Monoclinic NbSiC2 from first principles

NbSiC2 was built from TaSiC2 (Pm; itself made from SiC by substitution) by replacing Ta by Nb.

Quantum ESPRESSO relaxed the cell in LDA, with GBRV 1.5 ultrasoft LDA pseudopotentials, cutoffs of 50 Ry for the orbitals and 400 Ry for the density, and Gaussian smearing of 0.1 eV. A copy was also relaxed with the machine-learned potential PET-MAD-S 1.6.

Computing times, on virtual CPUs of a shared server
Method | k-points | One run
LDA (Quantum ESPRESSO) | 5×10×2 | 3 min on 16 CPUs
PET-MAD-S 1.6 | n/a | under 1 s on 1 CPU
One run is the wall time to compute the 20-atom cell from scratch, at fixed geometry with those k-points, plus any analysis of its bands, orbitals and charges, which differs between methods.

The density of states is a broadened average over interpolated bands, and can be 20% or more from the value at the Fermi level itself. The formation energy's elemental references include diamond-cubic C.

The crystal is monoclinic (Pm). Its primitive cell in POSCAR format:
NbSiC2
1.0
0 5.6699 -0.0108
3.1764 0 0
0 0.316 -13.1572
C Si Nb
10 5 5
Direct
0.9649 0 0.9455
0.1809 0.5 0.3438
0.3644 0 0.1425
0.9831 0 0.5676
0.3223 0 0.7691
0.522 0.5 0.9423
0.673 0 0.3313
0.8159 0.5 0.1379
0.533 0.5 0.5682
0.8263 0.5 0.7567
0.9828 0 0.8033
0.4975 0.5 0.8012
0.826 0.5 0.997
0.6782 0 0.191
0.8408 0.5 0.6123
0.996 0 0.405
0.3189 0 0.9875
0.1681 0.5 0.1899
0.3317 0 0.6036
0.5075 0.5 0.4044

Formation energy (eV/atom): LDA gives 0.099, PET-MAD-S 1.6 gives −0.043
Volume per atom (Å³): LDA gives 11.85, PET-MAD-S 1.6 gives 12.26
Bulk modulus (GPa): PET-MAD-S 1.6 gives 199
Density of states within 0.4 eV of E_F (states/eV per atom): LDA gives 0.32

It has no band gap in LDA, and the states at the Fermi level are mainly Nb d.

At 0 K, PET-MAD-S 1.6 finds no imaginary vibration in a supercell of 40 atoms. In LDA it is unstable against its elements.